Relaxed structures: BiTeI

In BiTeI, one I atom in 8 was replaced by S or Se. All runs used one cell of 24 atoms, in which the atoms and the lattice relaxed.

BiTeI (P63mc), relaxed in r2SCAN+D3(BJ) (VASP):
{"group": "P6_3mc", "cell": {"a": 4.361, "c": 14.072}, "sites": [["Bi", "2b", "1/3", "2/3", 0.1488], ["I", "2a", 0, 0, 0.4995], ["Te", "2b", "1/3", "2/3", 0.7698]]}

S substituting for I in BiTeI (P63mc), 1 in 8, spin-polarized, relaxed in r2SCAN+D3(BJ) (VASP):
{"group": "P3m1", "cell": {"a": 8.657, "c": 13.976}, "sites": [["Bi", "1b", "1/3", "2/3", 0.6528], ["Bi", "1c", "2/3", "1/3", 0.1461], ["Bi", "3d", 0.157, 0.3139, 0.1421], ["Bi", "3d", 0.3328, 0.1664, 0.6486], ["I", "1a", 0, 0, 0.4967], ["I", "3d", 0.0035, 0.5018, 0.4983], ["I", "3d", 0.502, 0.0039, 0.9942], ["S", "1a", 0, 0, 0.0361], ["Te", "1b", "1/3", "2/3", 0.2627], ["Te", "1c", "2/3", "1/3", 0.7706], ["Te", "3d", 0.1648, 0.3296, 0.7733], ["Te", "3d", 0.3336, 0.1668, 0.27]]}

S substituting for I in BiTeI (P63mc), 1 in 8, spin-polarized, relaxed in PBE+D3(BJ) (VASP):
{"group": "P3m1", "cell": {"a": 8.596, "c": 13.633}, "sites": [["Bi", "1b", "1/3", "2/3", 0.6555], ["Bi", "1c", "2/3", "1/3", 0.1474], ["Bi", "3d", 0.1576, 0.3153, 0.1409], ["Bi", "3d", 0.3328, 0.1664, 0.6484], ["I", "1a", 0, 0, 0.4913], ["I", "3d", 0.0052, 0.5026, 0.4941], ["I", "3d", 0.5017, 0.0033, 0.9892], ["S", "1a", 0, 0, 0.0289], ["Te", "1b", "1/3", "2/3", 0.2663], ["Te", "1c", "2/3", "1/3", 0.7753], ["Te", "3d", 0.1637, 0.3274, 0.7794], ["Te", "3d", 0.333, 0.1665, 0.2747]]}

Se substituting for I in BiTeI (P63mc), 1 in 8, spin-polarized, relaxed in r2SCAN+D3(BJ) (VASP):
{"group": "P3m1", "cell": {"a": 8.665, "c": 13.977}, "sites": [["Bi", "1b", "1/3", "2/3", 0.6532], ["Bi", "1c", "2/3", "1/3", 0.1469], ["Bi", "3d", 0.159, 0.318, 0.1426], ["Bi", "3d", 0.3329, 0.1665, 0.6492], ["I", "1a", 0, 0, 0.4976], ["I", "3d", 0.0032, 0.5016, 0.4991], ["I", "3d", 0.5015, 0.0029, 0.9949], ["Se", "1a", 0, 0, 0.0231], ["Te", "1b", "1/3", "2/3", 0.2651], ["Te", "1c", "2/3", "1/3", 0.7712], ["Te", "3d", 0.1649, 0.3298, 0.7737], ["Te", "3d", 0.333, 0.1665, 0.2698]]}

Se substituting for I in BiTeI (P63mc), 1 in 8, spin-polarized, relaxed in PBE+D3(BJ) (VASP):
{"group": "P3m1", "cell": {"a": 8.61, "c": 13.602}, "sites": [["Bi", "1b", "1/3", "2/3", 0.6561], ["Bi", "1c", "2/3", "1/3", 0.1481], ["Bi", "3d", 0.1594, 0.3187, 0.1413], ["Bi", "3d", 0.3328, 0.1664, 0.6493], ["I", "1a", 0, 0, 0.4923], ["I", "3d", 0.0047, 0.5024, 0.4947], ["I", "3d", 0.5013, 0.0026, 0.9897], ["Se", "1a", 0, 0, 0.0141], ["Te", "1b", "1/3", "2/3", 0.2683], ["Te", "1c", "2/3", "1/3", 0.7763], ["Te", "3d", 0.1638, 0.3276, 0.7802], ["Te", "3d", 0.3324, 0.1662, 0.2746]]}
